Relaxed structures: CS2

Hydrostatic pressure was applied to CS2. The atoms and the lattice relaxed at each pressure.

CS2 (P42/mnm), relaxed in LDA (our DFT code):
{"group": "P4_2/mnm", "cell": {"a": 5.033, "c": 5.445}, "sites": [["C", "2a", 0, 0, 0], ["S", "4f", 0.2178, 0.2178, 0]]}

CS2 (P42/mnm), at 1.5 GPa, relaxed in HSE06+D3 (VASP):
{"group": "P4_2/mnm", "cell": {"a": 5.018, "c": 5.82}, "sites": [["C", "2a", 0, 0, 0], ["S", "4f", 0.2168, 0.2168, 0]]}

CS2 (P42/mnm), at 1.5 GPa, relaxed in rVV10 (VASP):
{"group": "P4_2/mnm", "cell": {"a": 4.909, "c": 5.612}, "sites": [["C", "2a", 0, 0, 0], ["S", "4f", 0.2243, 0.2243, 0]]}

CS2 (P42/mnm), at 1.5 GPa, relaxed in LDA (our DFT code):
{"group": "P4_2/mnm", "cell": {"a": 4.789, "c": 5.35}, "sites": [["C", "2a", 0, 0, 0], ["S", "4f", 0.2286, 0.2286, 0]]}

CS2 (P42/mnm), at 3 GPa, relaxed in HSE06+D3 (VASP):
{"group": "P4_2/mnm", "cell": {"a": 4.843, "c": 5.61}, "sites": [["C", "2a", 0, 0, 0], ["S", "4f", 0.2243, 0.2243, 0]]}

CS2 (P42/mnm), at 3 GPa, relaxed in r2SCAN+D3(BJ) (our DFT code):
{"group": "P4_2/mnm", "cell": {"a": 4.797, "c": 5.506}, "sites": [["C", "2a", 0, 0, 0], ["S", "4f", 0.2279, 0.2279, 0]]}

CS2 (P42/mnm), at 4.5 GPa, relaxed in HSE06+D3 (VASP):
{"group": "P4_2/mnm", "cell": {"a": 4.733, "c": 5.465}, "sites": [["C", "2a", 0, 0, 0], ["S", "4f", 0.2292, 0.2292, 0]]}

CS2 (P42/mnm), at 4.5 GPa, relaxed in rVV10 (VASP):
{"group": "P4_2/mnm", "cell": {"a": 4.694, "c": 5.411}, "sites": [["C", "2a", 0, 0, 0], ["S", "4f", 0.2341, 0.2341, 0]]}

CS2 (P42/mnm), at 4.5 GPa, relaxed in r2SCAN+D3(BJ) (our DFT code):
{"group": "P4_2/mnm", "cell": {"a": 4.701, "c": 5.41}, "sites": [["C", "2a", 0, 0, 0], ["S", "4f", 0.2323, 0.2323, 0]]}

CS2 (P42/mnm), at 4.5 GPa, relaxed in LDA (our DFT code):
{"group": "P4_2/mnm", "cell": {"a": 4.582, "c": 5.181}, "sites": [["C", "2a", 0, 0, 0], ["S", "4f", 0.2384, 0.2384, 0]]}
